Relaxed structures: SrHfO3

The amount of Ta in SrHfO3 was varied, by putting it in place of one Hf atom in cells of 40 and 20 atoms. In each cell the atoms and the lattice relaxed.

Ta substituting for Hf in SrHfO3 (Pnma), 12.5% Ta, spin-polarized, relaxed in r2SCAN:
{"group": "P-1", "cell": {"a": 8.156, "b": 8.158, "c": 9.989, "alpha": 114.01, "beta": 114.03, "gamma": 90.15}, "sites": [["Hf", "1c", 0, 0.5, 0], ["Hf", "1d", 0.5, 0, 0], ["Hf", "1e", 0.5, 0.5, 0], ["Hf", "2i", 0.2493, 0.2499, 0.5], ["Hf", "2i", 0.2499, 0.7506, 0.5005], ["O", "2i", 0.0144, 0.231, 0.9711], ["O", "2i", 0.0178, 0.7307, 0.5355], ["O", "2i", 0.0974, 0.5879, 0.25], ["O", "2i", 0.1576, 0.1466, 0.2456], ["O", "2i", 0.1959, 0.9826, 0.465], ["O", "2i", 0.2298, 0.9575, 0.9696], ["O", "2i", 0.268, 0.5484, 0.0364], ["O", "2i", 0.3035, 0.5164, 0.5328], ["O", "2i", 0.3329, 0.3477, 0.7495], ["O", "2i", 0.3992, 0.9174, 0.7503], ["O", "2i", 0.4845, 0.7704, 0.4682], ["O", "2i", 0.4899, 0.2685, 0.0377], ["Sr", "2i", 0.1343, 0.11, 0.7504], ["Sr", "2i", 0.1392, 0.6152, 0.751], ["Sr", "2i", 0.3596, 0.886, 0.2501], ["Sr", "2i", 0.3634, 0.3892, 0.2499], ["Ta", "1a", 0, 0, 0]]}

Ta substituting for Hf in SrHfO3 (Pnma), 12.5% Ta, spin-polarized, relaxed in PBEsol:
{"group": "P-1", "cell": {"a": 8.119, "b": 8.124, "c": 9.941, "alpha": 113.96, "beta": 113.93, "gamma": 90.33}, "sites": [["Hf", "1a", 0, 0, 0], ["Hf", "1c", 0, 0.5, 0], ["Hf", "1d", 0.5, 0, 0], ["Hf", "2i", 0.2501, 0.2507, 0.4998], ["Hf", "2i", 0.2506, 0.7498, 0.5004], ["O", "2i", 0.0171, 0.8071, 0.5344], ["O", "2i", 0.0518, 0.7689, 0.0381], ["O", "2i", 0.0848, 0.5971, 0.2499], ["O", "2i", 0.1533, 0.1697, 0.2505], ["O", "2i", 0.2284, 0.5183, 0.5367], ["O", "2i", 0.2304, 0.0118, 0.9599], ["O", "2i", 0.2702, 0.4842, 0.0304], ["O", "2i", 0.2724, 0.9842, 0.4672], ["O", "2i", 0.3534, 0.3415, 0.7553], ["O", "2i", 0.4203, 0.8986, 0.7502], ["O", "2i", 0.4542, 0.7293, 0.9692], ["O", "2i", 0.4814, 0.6925, 0.4627], ["Sr", "2i", 0.1084, 0.1379, 0.7497], ["Sr", "2i", 0.1134, 0.6417, 0.7509], ["Sr", "2i", 0.3875, 0.8587, 0.2506], ["Sr", "2i", 0.3923, 0.3644, 0.2495], ["Ta", "1e", 0.5, 0.5, 0]]}

Ta substituting for Hf in SrHfO3 (Pnma), 25% Ta, spin-polarized, relaxed in r2SCAN:
20
Lattice="0.0015 0.0006 5.7546 5.7638 0.0003 0.0015 0.0005 8.143 0.0008" pbc="T T T"
Hf 2.882 0 0.001
Hf 2.882 4.072 0.001
Sr 5.636 6.123 0.019
O 2.803 2.033 0.348
O 1.201 4.326 1.202
O 1.293 7.894 1.339
O 4.223 7.907 1.591
O 4.086 4.308 1.681
O 5.719 1.996 2.557
Ta 0.001 0 2.877
Sr 3.008 2.022 2.892
Hf 0.001 4.072 2.878
Sr 2.758 6.122 2.865
O 0.047 6.148 3.2
O 1.679 3.836 4.076
O 1.543 0.237 4.166
O 4.473 0.25 4.418
O 4.565 3.818 4.555
O 2.963 6.111 5.409
Sr 0.13 2.021 5.738

Ta substituting for Hf in SrHfO3 (Pnma), 25% Ta, spin-polarized, relaxed in PBEsol:
20
Lattice="0.0017 0.001 5.724 5.7486 0.0032 0.0017 0.0045 8.1048 0.0015" pbc="T T T"
Hf 2.874 0.002 0.001
Hf 2.877 4.054 0.002
Sr 5.601 6.098 0.025
O 2.784 2.025 0.373
O 1.191 4.327 1.186
O 1.282 7.838 1.321
O 4.205 7.851 1.596
O 4.069 4.31 1.683
O 5.694 1.99 2.52
Sr 2.731 6.095 2.844
Ta 0.001 0.001 2.862
Sr 3.024 2.014 2.883
Hf 0.003 4.053 2.863
O 0.061 6.119 3.207
O 1.686 3.799 4.045
O 1.549 0.258 4.131
O 4.473 0.271 4.406
O 4.564 3.782 4.541
O 2.971 6.084 5.355
Sr 0.154 2.011 5.702
